Relaxed structures: Zn2SiO4

In Zn2SiO4, one Si atom in 4 was replaced by In or Sb. All runs used one cell of 28 atoms, in which the atoms and the lattice relaxed.

Zn2SiO4 (I-42d), relaxed in PW91 (SIESTA):
{"group": "I-42d", "cell": {"a": 7.102, "c": 6.456}, "sites": [["O", "16e", 0.006, 0.1973, 0.3607], ["Si", "4b", 0, 0, 0.5], ["Zn", "8d", 0.1674, 0.75, 0.125]]}

In substituting for Si in Zn2SiO4 (I-42d), 1 in 4, spin-polarized, relaxed in PBEsol (Quantum ESPRESSO):
{"group": "P-4", "cell": {"a": 7.053, "c": 6.675}, "sites": [["In", "1c", 0.5, 0.5, 0], ["O", "4h", 0.0213, 0.1901, 0.3616], ["O", "4h", 0.0226, 0.304, 0.8949], ["O", "4h", 0.1939, 0.5187, 0.6228], ["O", "4h", 0.2647, 0.5172, 0.1736], ["Si", "1b", 0, 0, 0.5], ["Si", "2g", 0, 0.5, 0.761], ["Zn", "4h", 0.1373, 0.7518, 0.1307], ["Zn", "4h", 0.246, 0.3469, 0.3948]]}

In substituting for Si in Zn2SiO4 (I-42d), 1 in 4, spin-polarized, relaxed in PW91 (SIESTA):
{"group": "P-4", "cell": {"a": 7.132, "c": 6.743}, "sites": [["In", "1c", 0.5, 0.5, 0], ["O", "4h", 0.0109, 0.1937, 0.3659], ["O", "4h", 0.0165, 0.3007, 0.8917], ["O", "4h", 0.1978, 0.5117, 0.6268], ["O", "4h", 0.2585, 0.5075, 0.1703], ["Si", "1b", 0, 0, 0.5], ["Si", "2g", 0, 0.5, 0.7612], ["Zn", "4h", 0.1429, 0.7501, 0.1302], ["Zn", "4h", 0.2446, 0.3383, 0.3964]]}

Sb substituting for Si in Zn2SiO4 (I-42d), 1 in 4, spin-polarized, relaxed in PBEsol (Quantum ESPRESSO):
{"group": "P-4", "cell": {"a": 7.086, "c": 6.634}, "sites": [["O", "4h", 0.0188, 0.1907, 0.3618], ["O", "4h", 0.0202, 0.3043, 0.8934], ["O", "4h", 0.1937, 0.5174, 0.6214], ["O", "4h", 0.2716, 0.5173, 0.1704], ["Sb", "1c", 0.5, 0.5, 0], ["Si", "1b", 0, 0, 0.5], ["Si", "2g", 0, 0.5, 0.7596], ["Zn", "4h", 0.1389, 0.7553, 0.1284], ["Zn", "4h", 0.2469, 0.3413, 0.3973]]}
